Relaxed structures: Pd2OCl2

One point defect at a time was put into Pd2OCl2: Cl vacancy; Pd vacancy. The perfect cell has 30 atoms. Its lattice was held, and the atoms relaxed.

Pd2OCl2 (I41/amd), relaxed in r2SCAN+rVV10:
{"group": "I4_1/amd", "origin": 2, "cell": {"a": 6.332, "c": 9.777}, "sites": [["Cl", "8e", 0, 0.25, 0.1765], ["O", "4a", 0, 0.25, 0.875], ["Pd", "8c", 0, 0, 0]]}

A neutral Cl vacancy in Pd2OCl2 (I41/amd), 30-atom cell, spin-polarized, relaxed in r2SCAN:
29
Lattice="0 6.3676 0 6.3676 0 0 -3.1838 -3.1838 -14.8193" pbc="T T T"
Cl 3.181 -0.003 -14.359
Pd 0.003 -1.595 -13.582
Pd 0.003 1.59 -13.582
Cl 3.19 3.181 -12.817
O 0 3.181 -12.338
Cl -0.388 -0.003 -11.913
Pd -1.595 3.181 -11.098
Pd 1.596 3.181 -11.103
Cl 2.783 -0.003 -10.357
O 3.189 3.181 -9.856
Cl -0.002 3.181 -9.374
Pd 3.213 -1.63 -8.639
Pd 3.213 1.624 -8.639
Cl 0.023 -0.003 -7.9
O 3.22 -0.003 -7.401
Pd 1.632 -0.003 -6.189
Pd 4.796 -0.003 -6.189
Cl -0.27 3.181 -5.446
O 0.03 -0.003 -4.962
Cl 3.216 -0.003 -4.465
Pd 0.02 1.591 -3.729
Pd 0.02 4.771 -3.729
Cl 3.183 3.181 -2.962
O 0.01 3.181 -2.489
Cl 0.339 -0.003 -2.044
Pd 4.781 3.181 -1.254
Pd 1.599 3.181 -1.242
Cl 3.554 -0.003 -0.442
O 3.192 3.181 -0.007

A neutral Cl vacancy in Pd2OCl2 (I41/amd), 30-atom cell, spin-polarized, relaxed in PBEsol:
29
Lattice="0 6.3355 0 6.3355 0 0 -3.1678 -3.1678 -14.689" pbc="T T T"
Cl 3.15 -0.003 -14.243
Pd 0.007 -1.587 -13.456
Pd 0.007 1.582 -13.456
Cl 3.195 3.165 -12.677
O 0.014 3.165 -12.216
Cl -0.523 -0.003 -11.848
Pd -1.569 3.165 -10.982
Pd 1.605 3.165 -10.994
Cl 2.646 -0.003 -10.244
O 3.189 3.165 -9.754
Cl 0.016 3.165 -9.286
Pd 3.213 -1.614 -8.564
Pd 3.213 1.608 -8.564
Cl 0.032 -0.003 -7.842
O 3.215 -0.003 -7.354
Pd 1.629 -0.003 -6.154
Pd 4.786 -0.003 -6.156
Cl -0.447 3.165 -5.351
O 0.036 -0.003 -4.935
Cl 3.21 -0.003 -4.46
Pd 0.018 1.582 -3.704
Pd 0.018 4.748 -3.704
Cl 3.151 3.165 -2.923
O 0 3.165 -2.469
Cl 0.499 -0.003 -2.079
Pd 1.578 3.165 -1.227
Pd 4.745 3.165 -1.246
Cl 3.691 -0.003 -0.382
O 3.168 3.165 -0.005

A neutral Cl vacancy in Pd2OCl2 (I41/amd), 30-atom cell, spin-polarized, relaxed in r2SCAN+rVV10:
29
Lattice="0 6.3318 0 6.3318 0 0 -3.1659 -3.1659 -14.6653" pbc="T T T"
Cl 3.158 -0.003 -14.18
Pd 0.003 -1.586 -13.44
Pd 0.003 1.581 -13.44
Cl 3.176 3.163 -12.713
O 0.002 3.163 -12.209
Cl -0.409 -0.003 -11.764
Pd -1.584 3.163 -10.982
Pd 1.589 3.163 -10.988
Cl 2.747 -0.003 -10.273
O 3.173 3.163 -9.753
Cl 0 3.163 -9.248
Pd 3.198 -1.621 -8.546
Pd 3.198 1.616 -8.546
Cl 0.025 -0.003 -7.845
O 3.205 -0.003 -7.325
Pd 1.626 -0.003 -6.124
Pd 4.772 -0.003 -6.124
Cl -0.288 3.163 -5.417
O 0.032 -0.003 -4.909
Cl 3.201 -0.003 -4.389
Pd 0.02 1.582 -3.689
Pd 0.02 4.744 -3.689
Cl 3.161 3.163 -2.959
O 0.007 3.163 -2.461
Cl 0.361 -0.003 -1.996
Pd 1.587 3.163 -1.227
Pd 4.751 3.163 -1.241
Cl 3.555 -0.003 -0.462
O 3.172 3.163 -0.006

A neutral Pd vacancy in Pd2OCl2 (I41/amd), 30-atom cell, spin-polarized, relaxed in r2SCAN:
{"group": "C2/m", "cell": {"a": 30.315, "b": 6.368, "c": 6.368, "beta": 102.13}, "sites": [["Cl", "4i", 0.0276, 0, 0.7721], ["Cl", "4i", 0.0537, 0.5, 0.2949], ["Cl", "4i", 0.1091, 0, 0.3691], ["Cl", "4i", 0.144, 0.5, 0.8978], ["Cl", "4i", 0.1922, 0.5, 0.4461], ["Cl", "4i", 0.2248, 0, 0.9844], ["O", "4i", 0.0474, 0.5, 0.7574], ["O", "4i", 0.1254, 0, 0.8873], ["O", "4i", 0.2085, 0, 0.4684], ["Pd", "2d", 0, 0.5, 0.5], ["Pd", "4f", 0.25, 0.25, 0.5], ["Pd", "4i", 0.1669, 0, 0.1776], ["Pd", "4i", 0.167, 0, 0.6772], ["Pd", "8j", 0.085, 0.2532, 0.8273]]}

A neutral Pd vacancy in Pd2OCl2 (I41/amd), 30-atom cell, spin-polarized, relaxed in PBEsol:
{"group": "C2/m", "cell": {"a": 30.053, "b": 6.336, "c": 6.336, "beta": 102.17}, "sites": [["Cl", "4i", 0.0279, 0, 0.7828], ["Cl", "4i", 0.0549, 0.5, 0.3077], ["Cl", "4i", 0.1095, 0, 0.3479], ["Cl", "4i", 0.1434, 0.5, 0.8913], ["Cl", "4i", 0.1926, 0.5, 0.4406], ["Cl", "4i", 0.2244, 0, 0.963], ["O", "4i", 0.0467, 0.5, 0.8331], ["O", "4i", 0.1253, 0, 0.8622], ["O", "4i", 0.2085, 0, 0.4471], ["Pd", "2b", 0, 0.5, 0], ["Pd", "4f", 0.25, 0.25, 0.5], ["Pd", "4i", 0.1669, 0, 0.6549], ["Pd", "4i", 0.1669, 0, 0.1547], ["Pd", "8j", 0.0848, 0.2531, 0.8423]]}

A neutral Pd vacancy in Pd2OCl2 (I41/amd), 30-atom cell, spin-polarized, relaxed in r2SCAN+rVV10:
{"group": "C2/m", "cell": {"a": 30.006, "b": 6.332, "c": 6.332, "beta": 102.18}, "sites": [["Cl", "4i", 0.0256, 0, 0.7799], ["Cl", "4i", 0.0566, 0.5, 0.3061], ["Cl", "4i", 0.1078, 0, 0.3409], ["Cl", "4i", 0.1437, 0.5, 0.8706], ["Cl", "4i", 0.1915, 0.5, 0.4167], ["Cl", "4i", 0.2252, 0, 0.9594], ["O", "4i", 0.0457, 0.5, 0.8247], ["O", "4i", 0.1246, 0, 0.8553], ["O", "4i", 0.2083, 0, 0.4417], ["Pd", "2b", 0, 0.5, 0], ["Pd", "4f", 0.25, 0.25, 0.5], ["Pd", "4i", 0.1665, 0, 0.1491], ["Pd", "4i", 0.1665, 0, 0.6489], ["Pd", "8j", 0.0837, 0.2533, 0.8316]]}
